Relaxed structures from a DFT study of Sn on S's site in CdS (F-43m)

They can include metastable forms and reference structures, such as a clean host or a free molecule. Learned potentials proposed many of the starting structures, and made any amorphous part.

A periodic cell (Cd64S63Sn, charge +2), relaxed in r2SCAN:
128
Lattice="-11.755 0 11.755 0 11.755 11.755 -11.755 11.755 0" pbc="T T T"
Cd -8.862 8.858 0.04
Cd -2.896 0.06 2.942
Cd -11.738 8.837 2.906
Cd -5.981 8.854 2.9
Cd -3.119 5.98 3.074
Cd -10.949 14.169 3.321
S -4.416 4.321 4.398
S -7.364 7.304 4.38
S -10.297 10.299 4.397
S -13.098 13.214 4.386
Cd -8.841 8.783 5.838
Cd -2.97 8.752 5.821
Cd -5.958 11.69 5.792
Cd -14.588 14.669 5.832
Cd -5.91 5.818 5.855
Cd -14.7 8.837 5.87
Cd -11.787 17.622 5.921
Cd -11.78 11.69 5.95
Cd -8.731 14.758 6.026
S -7.369 4.333 7.349
S -4.438 7.292 7.311
S -7.379 10.239 7.324
S -16.092 13.199 7.285
S -10.278 13.217 7.342
S -10.305 7.3 7.355
S -13.239 10.244 7.401
S -13.233 16.15 7.371
Cd -3.192 11.611 8.569
Cd -8.78 5.88 8.749
Cd -17.537 14.65 8.734
Cd -2.963 5.865 8.814
Cd -5.937 8.74 8.778
Cd -17.649 8.843 8.824
Cd -11.736 8.802 8.837
Cd -0.025 8.752 8.75
Cd -14.698 11.75 8.843
Cd -8.818 11.74 8.799
Cd -11.743 14.678 8.819
Cd -5.878 14.67 8.82
Cd -8.835 17.676 8.857
S -4.469 10.214 10.246
S -19.034 13.147 10.217
S -13.234 7.322 10.288
S -7.383 7.276 10.306
S -16.178 10.286 10.31
S -10.28 10.274 10.286
S -13.225 13.22 10.287
S -7.348 13.203 10.271
S -16.189 16.142 10.285
S -10.288 16.16 10.279
S -13.239 19.094 10.269
S -10.335 4.206 10.423
Cd -0.438 11.495 11.228
Cd -19.956 15.01 11.49
Cd -14.692 8.822 11.745
Cd -2.946 8.818 11.732
Cd -11.757 11.75 11.746
Cd -5.9 11.72 11.728
Cd -14.69 14.688 11.747
Cd -8.829 14.671 11.729
Cd -3.092 14.681 11.68
Cd -11.774 17.612 11.733
Cd -5.955 17.648 11.727
Cd -11.818 5.953 11.812
Cd -8.821 8.819 11.753
Cd -17.618 11.713 11.823
Cd -17.531 17.706 11.771
Sn -11.325 2.4 12.228
S -13.007 4.072 13.133
S -10.283 7.333 13.229
S -16.204 7.353 13.186
S -13.231 10.279 13.213
S -7.353 10.268 13.218
S -16.166 13.229 13.231
S -10.288 13.21 13.211
S -4.424 13.189 13.204
S -7.366 16.144 13.198
S -13.235 16.157 13.216
S -10.312 19.093 13.201
S -13.213 22.086 13.175
S -19.254 10.418 13.277
S -18.993 16.265 13.326
S -16.118 19.146 13.253
Cd -5.921 14.658 14.649
Cd -11.752 8.84 14.676
Cd -5.855 8.861 14.7
Cd -14.698 11.745 14.687
Cd -8.829 11.742 14.674
Cd -20.744 11.975 14.712
Cd -11.771 14.669 14.663
Cd -14.66 17.642 14.697
Cd -8.845 17.609 14.653
Cd -8.827 5.937 14.76
Cd -17.558 14.684 14.765
S -13.201 7.302 16.118
S -16.187 10.245 16.116
S -7.355 13.201 16.146
S -10.31 16.15 16.133
S -13.218 19.152 16.14
S -16.118 22.079 16.137
S -10.288 10.273 16.155
S -13.242 13.219 16.153
S -19.129 13.286 16.181
S -16.143 16.217 16.183
S -19.068 19.146 16.166
S -21.951 16.226 16.29
Cd -8.805 8.833 17.627
Cd -11.798 11.716 17.592
Cd -5.861 11.757 17.605
Cd -14.7 14.699 17.615
Cd -8.842 14.675 17.568
Cd -11.768 17.647 17.568
Cd -17.63 17.673 17.645
S -13.262 10.222 19.043
S -16.281 13.237 18.971
S -10.314 13.206 19.049
S -13.25 16.213 19.068
S -22.025 19.099 19.075
S -16.173 19.152 19.107
S -19.088 22.06 19.083
S -19.049 16.245 19.187
Cd -11.849 14.637 20.417
Cd -8.846 11.753 20.491
Cd -14.729 17.664 20.545
S -13.537 13.22 21.735
S -16.208 16.215 22.013
S -22.058 22.027 21.962
S -19.142 19.179 22.066

A periodic cell (Cd64S63Sn, charge +4), relaxed in r2SCAN:
128
Lattice="-11.755 0 11.755 0 11.755 11.755 -11.755 11.755 0" pbc="T T T"
Cd -8.793 5.864 2.956
Cd -5.821 8.77 2.962
Cd -3.064 6.014 3.086
Cd -8.428 11.387 3.319
Cd -0.372 3.323 3.499
S -4.373 4.357 4.426
S -7.317 7.324 4.43
S -10.294 10.246 4.45
S -13.264 13.158 4.449
Cd -5.847 5.857 5.902
Cd -14.691 8.822 5.874
Cd -8.784 8.772 5.923
Cd -2.906 8.789 5.906
Cd -11.721 11.749 5.942
Cd -5.813 11.731 5.933
Cd -8.797 14.663 5.948
Cd -14.712 14.661 5.976
Cd -11.712 17.652 5.982
S -13.222 10.281 7.335
S -7.323 4.357 7.374
S -10.307 7.327 7.365
S -4.375 7.317 7.374
S -7.313 10.26 7.37
S -16.146 13.151 7.363
S -10.266 13.209 7.376
S -13.193 16.133 7.365
Cd -8.664 6.012 8.682
Cd -3.053 11.613 8.691
Cd -17.632 8.821 8.815
Cd -5.843 8.791 8.839
Cd -11.742 8.868 8.804
Cd -8.791 11.735 8.832
Cd -17.535 14.661 8.795
Cd -5.915 14.686 8.811
Cd -14.661 17.603 8.847
Cd -11.71 20.473 8.803
Cd -14.654 11.726 8.852
Cd -11.732 14.673 8.862
Cd -8.778 17.595 8.857
S -13.275 7.403 10.227
S -19.061 13.158 10.242
S -7.32 7.316 10.337
S -16.171 10.281 10.283
S -10.273 10.278 10.29
S -4.369 10.264 10.336
S -13.203 13.199 10.303
S -7.336 13.217 10.289
S -16.144 16.134 10.313
S -10.258 16.143 10.303
S -13.193 19.083 10.314
S -10.406 4.325 10.372
Cd -8.254 3.321 11.385
Cd -0.378 11.205 11.375
Cd -11.772 6.18 11.729
Cd -8.784 8.861 11.746
Cd -5.916 11.729 11.744
Cd -3.228 14.726 11.737
Cd -14.697 8.87 11.759
Cd -17.564 11.751 11.783
Cd -11.73 11.75 11.774
Cd -14.645 14.675 11.773
Cd -8.807 14.672 11.775
Cd -11.732 17.586 11.774
Cd -5.921 17.644 11.762
Cd -17.528 17.655 11.791
Cd -14.707 20.474 11.793
Cd -8.802 20.511 11.789
Sn -11.433 2.634 12.065
S -13.126 4.32 13.096
S -16.134 7.326 13.194
S -10.262 7.402 13.242
S -19.052 10.244 13.209
S -13.214 10.278 13.231
S -7.331 10.275 13.241
S -16.13 13.21 13.239
S -10.266 13.206 13.239
S -4.461 13.21 13.236
S -13.204 16.144 13.247
S -7.338 16.159 13.228
S -10.269 19.074 13.236
S -19.052 16.21 13.301
S -16.142 19.086 13.3
S -13.264 22.002 13.295
Cd -8.81 5.962 14.701
Cd -11.758 8.86 14.72
Cd -14.673 11.736 14.712
Cd -8.807 11.75 14.697
Cd -3.017 11.76 14.694
Cd -17.556 14.668 14.706
Cd -11.73 14.673 14.696
Cd -5.919 14.706 14.718
Cd -14.65 17.598 14.725
Cd -11.717 20.512 14.702
Cd -17.633 20.578 14.716
S -13.163 7.313 16.186
S -16.131 10.257 16.191
S -10.262 10.274 16.173
S -19.042 13.244 16.215
S -13.215 13.216 16.167
S -7.333 13.206 16.17
S -21.961 16.206 16.211
S -16.165 16.168 16.173
S -10.277 16.159 16.165
S -19.087 19.104 16.175
S -13.221 19.117 16.167
S -16.161 22.035 16.171
Cd -11.76 11.729 17.586
Cd -14.692 14.69 17.585
Cd -8.786 14.706 17.584
Cd -17.627 17.636 17.634
Cd -11.742 17.647 17.58
Cd -20.545 20.578 17.63
Cd -17.636 23.49 17.628
S -10.268 13.211 19.041
S -13.275 16.225 19.047
S -13.163 10.262 19.135
S -16.126 13.254 19.129
S -19.087 16.165 19.096
S -21.958 19.085 19.122
S -16.184 19.131 19.077
S -19.092 22.035 19.103
Cd -11.765 14.73 20.273
Cd -8.816 11.76 20.489
Cd -14.733 17.683 20.526
S -16.209 16.223 21.984
S -19.092 19.114 22.041
S -21.966 22.003 22
S -13.126 13.364 22.131

A periodic cell (Cd64S63Sn, charge -1, atomic moments summing to 0.6 μB), relaxed in r2SCAN:
128
Lattice="-11.755 0 11.755 0 11.755 11.755 -11.755 11.755 0" pbc="T T T"
Cd -5.867 2.94 2.929
Cd -8.82 5.887 2.934
Cd -2.971 5.91 2.948
Cd -11.761 8.832 2.938
Cd -14.627 11.787 2.918
Cd -5.848 8.783 2.951
Cd -8.777 11.655 3.031
S -4.404 4.402 4.411
S -7.334 7.324 4.419
S -13.181 13.292 4.371
S -10.297 10.185 4.499
Cd -11.743 11.785 5.827
Cd -5.868 0.011 5.877
Cd -8.824 2.941 5.884
Cd -5.87 5.862 5.881
Cd -0.013 5.918 5.92
Cd -14.687 8.835 5.874
Cd -8.797 8.772 5.917
Cd -2.938 8.809 5.874
Cd -5.841 11.735 5.913
Cd -14.679 14.68 5.864
S -7.341 4.403 7.347
S -4.407 7.338 7.347
S -13.226 10.328 7.332
S -16.161 13.24 7.348
S -10.281 13.229 7.342
S -13.226 16.157 7.348
S -10.315 7.348 7.354
S -7.341 10.271 7.362
Cd -14.695 5.886 8.815
Cd -8.801 5.917 8.776
Cd -17.636 8.835 8.823
Cd -5.877 8.809 8.819
Cd -0.019 8.771 8.776
Cd -11.769 8.851 8.798
Cd -2.973 11.735 8.781
Cd -14.7 11.766 8.819
Cd -8.816 11.762 8.807
Cd -17.645 14.68 8.83
Cd -11.745 14.696 8.811
Cd -14.7 17.616 8.811
Cd -20.581 11.787 8.871
S -10.336 4.517 10.194
S -7.345 7.35 10.288
S -13.247 7.396 10.27
S -16.189 10.329 10.293
S -10.283 10.292 10.287
S -4.419 10.271 10.282
S -13.222 13.235 10.289
S -7.343 13.222 10.286
S -19.14 13.293 10.327
S -16.163 16.157 10.284
S -10.282 16.165 10.287
S -13.235 19.078 10.275
Cd -14.657 2.919 11.74
Cd -11.779 5.919 11.738
Cd -5.841 5.911 11.746
Cd -2.968 8.781 11.741
Cd -14.717 8.854 11.746
Cd -0.04 11.649 11.661
Cd -8.847 3.188 11.757
Cd -20.564 8.833 11.758
Cd -8.817 8.821 11.758
Cd -17.694 11.787 11.777
Cd -11.756 11.762 11.755
Cd -5.863 11.763 11.757
Cd -14.701 14.696 11.766
Cd -8.81 14.698 11.752
Cd -11.749 17.642 11.76
S -13.29 4.495 13.194
S -16.158 7.349 13.202
S -10.281 7.35 13.228
S -19.04 10.212 13.236
S -13.224 10.293 13.228
S -7.342 10.293 13.224
Sn -22.042 13.158 13.222
S -16.17 13.229 13.23
S -10.283 13.228 13.226
S -4.396 13.229 13.222
S -13.223 16.165 13.227
S -7.344 16.165 13.225
S -16.164 19.104 13.25
S -10.284 19.104 13.225
S -13.286 21.963 13.214
S -19.025 16.254 13.264
Cd -11.712 3.186 14.704
Cd -11.75 8.821 14.693
Cd -5.848 8.856 14.705
Cd -14.704 11.763 14.694
Cd -8.812 11.762 14.696
Cd -17.659 14.675 14.716
Cd -11.758 14.698 14.698
Cd -14.698 17.63 14.707
Cd -20.538 17.679 14.719
S -13.222 7.35 16.163
S -16.15 10.272 16.167
S -10.283 10.292 16.166
S -19.033 13.195 16.234
S -13.224 13.222 16.166
S -7.345 13.234 16.162
S -16.167 16.161 16.169
S -10.286 16.166 16.165
S -13.232 19.096 16.169
S -19.07 19.155 16.188
S -16.131 22.085 16.16
S -21.979 16.274 16.263
Cd -11.752 11.762 17.644
Cd -20.542 14.674 17.617
Cd -14.696 14.701 17.636
Cd -17.625 17.641 17.64
Cd -11.769 17.632 17.637
Cd -20.554 20.609 17.656
S -13.229 10.271 19.087
S -16.162 13.236 19.103
S -10.285 13.228 19.11
S -19.089 16.162 19.106
S -13.23 16.162 19.105
S -22.007 19.103 19.098
S -16.16 19.122 19.105
S -19.095 22.085 19.123
Cd -17.623 14.701 20.575
Cd -11.776 14.674 20.595
Cd -20.554 17.632 20.571
S -22.027 21.938 21.949
S -13.29 13.193 21.97
S -16.151 16.159 22.042
S -19.09 19.096 22.039
Cd -17.623 17.629 23.499

A periodic cell (Cd64S63Sn, charge +1, atomic moments summing to 1.6 μB), relaxed in r2SCAN:
128
Lattice="-11.755 0 11.755 0 11.755 11.755 -11.755 11.755 0" pbc="T T T"
Cd -5.886 2.944 2.941
Cd -2.974 5.917 2.954
Cd -5.846 8.789 2.953
Cd -0.204 3.142 3.143
Cd -8.615 11.557 3.139
S -4.411 4.41 4.41
S -7.347 7.346 4.408
S -10.307 10.248 4.448
S -13.266 13.205 4.452
Cd -8.812 2.944 5.867
Cd -2.972 2.959 5.912
Cd -5.876 5.884 5.879
Cd -0.014 5.916 5.913
Cd -14.694 8.818 5.878
Cd -8.803 8.789 5.909
Cd -2.941 8.82 5.88
Cd -5.845 11.749 5.91
Cd -11.754 11.761 5.913
Cd -8.819 14.697 5.911
S -7.345 4.409 7.343
S -10.305 7.349 7.345
S -4.407 7.347 7.347
S -7.345 10.286 7.348
S -16.162 13.206 7.347
S -13.226 10.283 7.35
S -10.284 13.224 7.358
S -13.223 16.164 7.352
Cd -5.842 2.959 8.782
Cd -14.695 5.883 8.814
Cd -8.802 5.916 8.78
Cd -2.939 5.883 8.815
Cd -17.63 8.819 8.814
Cd -11.759 8.825 8.824
Cd -5.874 8.819 8.813
Cd -0.014 8.787 8.783
Cd -2.972 11.749 8.782
Cd -14.686 11.755 8.824
Cd -8.812 11.753 8.826
Cd -11.756 14.698 8.828
Cd -5.884 14.702 8.824
Cd -8.813 17.629 8.824
S -10.303 4.45 10.244
S -19.059 13.205 10.242
S -13.226 7.348 10.284
S -7.343 7.35 10.283
S -16.16 10.283 10.284
S -10.284 10.284 10.287
S -4.408 10.286 10.284
S -13.221 13.223 10.289
S -7.346 13.224 10.286
S -16.157 16.163 10.286
S -10.283 16.161 10.288
S -13.222 19.099 10.286
Cd -8.611 3.143 11.551
Cd -0.202 11.554 11.553
Cd -5.841 5.915 11.739
Cd -2.969 8.787 11.739
Cd -11.753 5.909 11.757
Cd -14.686 8.825 11.752
Cd -8.812 8.824 11.752
Cd -17.599 11.762 11.756
Cd -11.751 11.757 11.758
Cd -5.885 11.753 11.751
Cd -14.683 14.698 11.754
Cd -8.817 14.692 11.757
Cd -2.97 14.697 11.757
Cd -11.756 17.623 11.753
Cd -5.884 17.629 11.752
Cd -8.818 20.542 11.756
S -13.267 4.45 13.207
S -16.165 7.349 13.206
S -10.285 7.353 13.225
S -19.062 10.248 13.203
S -13.222 10.286 13.226
S -7.347 10.285 13.224
Sn -22.042 13.234 13.222
S -16.153 13.225 13.226
S -10.284 13.223 13.225
S -4.417 13.225 13.224
S -19.059 16.205 13.243
S -13.221 16.161 13.226
S -7.347 16.162 13.224
S -16.16 19.103 13.243
S -10.284 19.093 13.224
S -13.263 22.001 13.245
Cd -8.818 5.909 14.692
Cd -11.757 8.825 14.697
Cd -5.883 8.825 14.697
Cd -14.684 11.754 14.697
Cd -8.817 11.757 14.691
Cd -2.971 11.761 14.692
Cd -17.6 14.697 14.692
Cd -11.752 14.692 14.692
Cd -14.685 17.628 14.696
Cd -8.812 17.624 14.696
Cd -11.752 20.541 14.692
S -13.226 7.351 16.167
S -16.162 10.287 16.165
S -10.285 10.286 16.162
S -19.064 13.248 16.202
S -13.223 13.225 16.163
S -7.347 13.224 16.161
S -22.022 16.205 16.205
S -16.16 16.168 16.166
S -10.285 16.162 16.162
S -19.098 19.103 16.165
S -13.226 19.101 16.165
S -16.164 22.038 16.166
Cd -8.812 8.825 17.625
Cd -11.758 11.754 17.623
Cd -5.883 11.755 17.625
Cd -14.686 14.702 17.625
Cd -17.63 17.638 17.635
Cd -11.758 17.628 17.625
S -13.225 10.287 19.101
S -16.163 13.248 19.102
S -10.286 13.226 19.092
S -19.099 16.168 19.104
S -13.226 16.167 19.1
S -22.02 19.103 19.104
S -16.162 19.104 19.102
S -19.098 22.039 19.099
Cd -8.817 11.762 20.536
Cd -11.752 14.697 20.54
S -13.263 13.247 22.002
S -16.164 16.168 22.038
S -19.098 19.101 22.038
S -22.018 22.003 22

A periodic cell (Cd64S63Sn, charge +3, atomic moments summing to 0.5 μB), relaxed in r2SCAN:
128
Lattice="-11.755 0 11.755 0 11.755 11.755 -11.755 11.755 0" pbc="T T T"
Sn -11.487 12.487 2.222
Cd -5.948 8.864 2.939
Cd -8.803 5.852 2.958
Cd -11.688 8.66 3.037
Cd -8.798 11.543 3.158
S -13.029 13.135 4.263
S -4.377 4.397 4.375
S -7.322 7.315 4.419
S -10.299 10.111 4.59
Cd -5.934 11.75 5.827
Cd -8.802 2.953 5.862
Cd -2.959 3.02 5.924
Cd -5.854 5.857 5.894
Cd -8.833 14.671 5.896
Cd -8.732 8.672 6.022
Cd -11.698 11.665 6.04
S -4.38 7.344 7.341
S -16.091 13.189 7.287
S -13.159 16.165 7.314
S -7.324 4.383 7.363
S -10.306 7.28 7.409
S -13.26 10.253 7.377
S -7.319 10.276 7.371
S -10.273 13.221 7.375
Cd -8.793 5.856 8.834
Cd -11.756 8.808 8.834
Cd -5.851 8.8 8.824
Cd -8.802 11.734 8.839
Cd -17.534 14.681 8.756
Cd -11.745 14.69 8.847
Cd -5.939 14.718 8.783
Cd -14.653 17.639 8.789
Cd -8.824 17.633 8.807
Cd -14.688 11.745 8.858
S -19.044 13.193 10.23
S -10.332 4.384 10.302
S -7.319 7.328 10.299
S -13.274 7.361 10.258
S -16.195 10.297 10.28
S -10.288 10.276 10.281
S -4.372 10.322 10.278
S -13.217 13.219 10.285
S -7.35 13.23 10.275
S -16.124 16.169 10.264
S -10.275 16.165 10.278
S -13.157 19.118 10.264
Cd -0.438 11.464 11.07
Cd -8.426 3.277 11.406
Cd -2.994 8.728 11.626
Cd -11.761 5.971 11.708
Cd -14.705 8.846 11.739
Cd -8.803 8.825 11.732
Cd -5.918 11.747 11.731
Cd -14.675 14.692 11.748
Cd -3.078 14.711 11.717
Cd -17.536 17.677 11.748
Cd -5.943 17.656 11.724
Cd -17.611 11.75 11.787
Cd -11.746 11.753 11.757
Cd -8.82 14.688 11.754
Cd -11.745 17.597 11.756
Cd -8.842 20.542 11.772
S -13.422 4.578 13.089
S -16.275 7.437 13.163
S -10.293 7.367 13.201
S -19.188 10.331 13.21
S -13.234 10.289 13.209
S -7.345 10.283 13.215
S -16.152 13.226 13.213
S -10.283 13.224 13.216
S -4.453 13.227 13.216
S -19.038 16.204 13.243
S -13.216 16.154 13.22
S -7.355 16.166 13.213
S -16.093 19.144 13.245
S -10.28 19.069 13.228
S -13.007 22.212 13.332
Cd -8.801 5.948 14.647
Cd -14.852 6.049 14.671
Cd -11.761 8.846 14.674
Cd -5.889 8.827 14.675
Cd -14.687 11.756 14.686
Cd -8.818 11.764 14.677
Cd -3.122 11.759 14.71
Cd -17.6 14.662 14.695
Cd -11.743 14.686 14.689
Cd -5.921 14.714 14.697
Cd -14.679 17.588 14.695
Cd -12.164 3.612 14.909
S -13.238 7.353 16.128
S -16.191 10.298 16.138
S -10.284 10.292 16.142
S -19.17 13.233 16.113
S -13.233 13.233 16.148
S -16.187 16.168 16.146
S -19.087 19.108 16.138
S -7.345 13.22 16.157
S -22.004 16.203 16.151
S -10.289 16.159 16.166
S -13.255 19.066 16.188
S -16.164 22.006 16.184
Cd -11.74 5.959 17.624
Cd -14.713 8.834 17.594
Cd -8.783 8.855 17.581
Cd -11.761 11.763 17.586
Cd -5.892 11.757 17.615
Cd -14.694 14.712 17.596
Cd -17.642 17.636 17.619
Cd -11.754 17.61 17.639
Cd -14.701 20.534 17.663
S -16.263 13.283 19.004
S -13.238 10.301 19.072
S -10.297 13.234 19.067
S -19.143 16.181 19.059
S -13.265 16.181 19.088
S -21.989 19.118 19.053
S -16.201 19.099 19.099
S -19.092 22.05 19.087
Cd -14.831 11.778 20.381
Cd -11.737 8.796 20.453
Cd -8.81 11.79 20.49
Cd -11.753 14.725 20.479
Cd -14.734 17.638 20.558
Cd -17.645 20.578 20.567
S -13.399 13.331 21.874
S -16.239 16.192 22.003
S -19.147 19.134 22.016
S -22.01 22.021 21.972

A periodic cell (Cd64S63Sn, charge +2), relaxed in r2SCAN:
128
Lattice="-11.755 0 11.755 0 11.755 11.755 -11.755 11.755 0" pbc="T T T"
Cd -5.882 5.872 0.011
Cd -8.645 8.662 0.074
Cd -11.696 8.898 2.855
Cd -5.88 2.944 2.956
Cd -2.891 5.825 2.954
Cd -8.786 5.855 2.972
Cd -5.646 8.596 3.093
Cd -0.328 3.249 3.292
S -10.206 10.335 4.315
S -4.365 4.358 4.437
S -7.293 7.256 4.477
S -13.251 13.174 4.457
Cd -14.671 8.838 5.838
Cd -8.774 8.846 5.798
Cd -5.945 11.692 5.823
Cd -11.661 11.725 5.862
Cd -8.778 14.622 5.862
Cd -5.838 5.787 5.951
Cd -2.866 8.74 5.953
Cd -14.731 14.644 5.979
Cd -11.708 17.67 5.98
S -10.328 7.427 7.23
S -13.203 10.307 7.299
S -10.256 13.207 7.348
S -7.392 4.356 7.409
S -4.378 7.285 7.402
S -7.344 10.246 7.354
S -16.22 13.184 7.435
S -13.201 16.133 7.372
Cd -3.145 11.701 8.608
Cd -8.85 6.029 8.671
Cd -17.589 8.787 8.8
Cd -11.754 8.841 8.788
Cd -5.886 8.761 8.826
Cd -14.636 11.73 8.826
Cd -8.797 11.734 8.821
Cd -17.612 14.732 8.838
Cd -11.719 14.666 8.834
Cd -8.797 17.579 8.806
Cd -14.655 17.587 8.874
Cd -11.758 20.584 8.917
S -10.425 4.568 10.104
S -13.251 7.374 10.226
S -7.379 7.314 10.291
S -16.147 10.279 10.255
S -10.29 10.279 10.278
S -4.434 10.28 10.26
S -13.202 13.207 10.293
S -7.34 13.23 10.266
S -10.265 16.147 10.292
S -16.181 16.132 10.357
S -13.204 19.096 10.35
S -19.322 13.122 10.551
Cd -8.611 3.585 11.376
Cd -11.81 5.976 11.742
Cd -14.685 8.825 11.74
Cd -2.942 8.865 11.743
Cd -5.895 11.761 11.735
Cd -3.097 14.775 11.717
Cd -5.831 5.959 11.783
Cd -8.825 8.836 11.753
Cd -11.742 11.74 11.773
Cd -14.653 14.654 11.78
Cd -8.795 14.681 11.762
Cd -11.71 17.604 11.784
Cd -17.546 11.634 11.856
Sn -21.414 12.445 12.142
S -13.2 4.354 13.147
S -13.194 22.161 13.147
S -16.051 7.245 13.196
S -10.303 7.357 13.214
S -13.227 10.27 13.229
S -7.353 10.292 13.214
S -16.136 13.191 13.24
S -10.28 13.222 13.223
S -4.427 13.236 13.21
S -13.218 16.159 13.227
S -7.333 16.155 13.231
S -10.248 19.076 13.246
S -16.151 19.173 13.236
S -18.803 9.979 13.276
S -19.085 16.213 13.264
Cd -20.33 11.586 14.549
Cd -8.84 5.949 14.706
Cd -11.769 8.819 14.708
Cd -5.904 8.85 14.711
Cd -14.689 11.707 14.734
Cd -8.821 11.757 14.688
Cd -2.978 11.762 14.669
Cd -17.602 14.654 14.688
Cd -11.751 14.683 14.688
Cd -14.673 17.668 14.658
S -19.111 13.181 16.086
S -16.183 16.207 16.09
S -13.209 19.197 16.056
S -13.18 7.291 16.185
S -10.287 10.283 16.164
S -13.23 13.222 16.16
S -7.352 13.223 16.167
S -22.005 16.182 16.204
S -10.291 16.153 16.164
S -19.117 19.126 16.173
S -16.169 22.067 16.159
S -16.084 10.227 16.253
Cd -11.786 17.696 17.522
Cd -8.826 8.835 17.642
Cd -11.774 11.749 17.607
Cd -5.894 11.758 17.624
Cd -14.733 14.725 17.554
Cd -8.84 14.677 17.615
Cd -17.63 17.64 17.609
S -16.267 13.262 18.957
S -19.112 16.158 19.04
S -13.259 16.23 18.977
S -16.15 19.123 19.035
S -10.296 13.201 19.109
S -19.08 22.027 19.116
S -13.176 10.276 19.158
S -22.017 19.162 19.194
Cd -11.815 14.736 20.42
Cd -8.853 11.684 20.493
Cd -17.653 14.696 20.529
Cd -14.699 17.649 20.506
S -13.588 13.44 21.697
S -16.222 16.228 21.957
S -19.052 19.048 21.98
S -21.894 22.099 22.297
Cd -12.314 12.086 23.253

A periodic cell (Cd64S63Sn, charge +2), relaxed in r2SCAN:
128
Lattice="-11.755 0 11.755 0 11.755 11.755 -11.755 11.755 0" pbc="T T T"
Cd -5.88 5.866 0.025
Cd -8.615 8.633 0.089
Cd -11.711 8.915 2.845
Cd -5.897 2.94 2.971
Cd -2.882 5.803 2.983
Cd -8.799 5.851 2.977
Cd -5.636 8.59 3.109
Cd -0.325 3.25 3.328
S -10.229 10.348 4.324
S -4.381 4.356 4.455
S -7.308 7.26 4.481
S -13.27 13.186 4.489
Cd -14.675 8.838 5.844
Cd -8.799 8.848 5.799
Cd -5.945 11.702 5.795
Cd -11.686 11.727 5.886
Cd -8.788 14.624 5.878
Cd -5.859 5.793 5.96
Cd -2.871 8.749 5.95
Cd -14.749 14.655 6.016
Cd -11.713 17.681 6.022
S -10.336 7.426 7.246
S -13.216 10.3 7.323
S -7.352 10.263 7.334
S -7.398 4.35 7.422
S -4.388 7.292 7.398
S -10.269 13.213 7.36
S -13.219 16.148 7.402
S -16.232 13.179 7.458
Cd -3.153 11.687 8.613
Cd -8.865 6.013 8.686
Cd -17.587 8.789 8.81
Cd -11.766 8.833 8.81
Cd -5.905 8.776 8.809
Cd -14.649 11.726 8.847
Cd -8.803 11.735 8.819
Cd -8.805 17.58 8.813
Cd -17.635 14.715 8.868
Cd -11.733 14.673 8.85
Cd -14.686 17.608 8.902
Cd -11.762 20.61 8.96
S -10.418 4.544 10.137
S -13.252 7.361 10.246
S -7.385 7.317 10.289
S -16.153 10.273 10.28
S -10.29 10.277 10.281
S -4.454 10.28 10.266
S -13.211 13.206 10.306
S -7.348 13.23 10.268
S -10.271 16.151 10.303
S -16.198 16.133 10.373
S -13.219 19.105 10.371
S -19.339 13.122 10.557
Cd -8.581 3.582 11.395
Cd -5.907 11.762 11.747
Cd -3.127 14.795 11.728
Cd -11.81 5.959 11.762
Cd -5.835 5.976 11.798
Cd -14.694 8.811 11.759
Cd -8.828 8.832 11.758
Cd -2.944 8.892 11.762
Cd -11.739 11.739 11.775
Cd -14.662 14.66 11.79
Cd -8.801 14.68 11.769
Cd -11.722 17.606 11.796
Cd -17.56 11.638 11.867
Sn -21.437 12.351 12.12
S -13.187 22.202 13.136
S -13.199 4.334 13.167
S -16.045 7.223 13.219
S -10.304 7.356 13.223
S -13.225 10.264 13.23
S -7.361 10.289 13.227
S -16.142 13.191 13.249
S -10.281 13.218 13.231
S -4.442 13.24 13.222
S -13.223 16.155 13.242
S -7.34 16.154 13.239
S -18.795 9.973 13.296
S -19.081 16.228 13.287
S -10.254 19.081 13.255
S -16.149 19.183 13.252
Cd -20.336 11.571 14.56
Cd -8.852 5.952 14.726
Cd -11.771 8.819 14.715
Cd -5.909 8.851 14.726
Cd -14.686 11.706 14.73
Cd -8.829 11.749 14.701
Cd -2.975 11.772 14.681
Cd -17.597 14.667 14.693
Cd -11.752 14.677 14.7
Cd -14.679 17.666 14.671
S -19.13 13.192 16.074
S -16.182 16.206 16.11
S -13.211 19.207 16.056
S -13.177 7.289 16.196
S -10.292 10.277 16.177
S -13.232 13.217 16.164
S -7.364 13.216 16.183
S -10.295 16.149 16.175
S -22.011 16.195 16.234
S -19.121 19.126 16.187
S -16.167 22.07 16.163
S -16.081 10.234 16.255
Cd -11.785 17.709 17.52
Cd -11.784 11.741 17.616
Cd -5.889 11.759 17.629
Cd -14.725 14.722 17.569
Cd -8.845 14.673 17.632
Cd -17.633 17.642 17.621
Cd -8.83 8.831 17.659
S -16.271 13.252 18.95
S -19.116 16.157 19.047
S -13.252 16.239 18.977
S -16.151 19.124 19.043
S -10.307 13.195 19.116
S -19.069 22.023 19.113
S -13.179 10.271 19.168
S -22.021 19.178 19.224
Cd -11.819 14.739 20.428
Cd -8.841 11.682 20.478
Cd -17.654 14.684 20.526
Cd -14.696 17.652 20.51
S -13.634 13.472 21.679
S -16.234 16.235 21.949
S -19.037 19.032 21.98
S -21.833 22.056 22.278
Cd -12.344 12.244 23.316
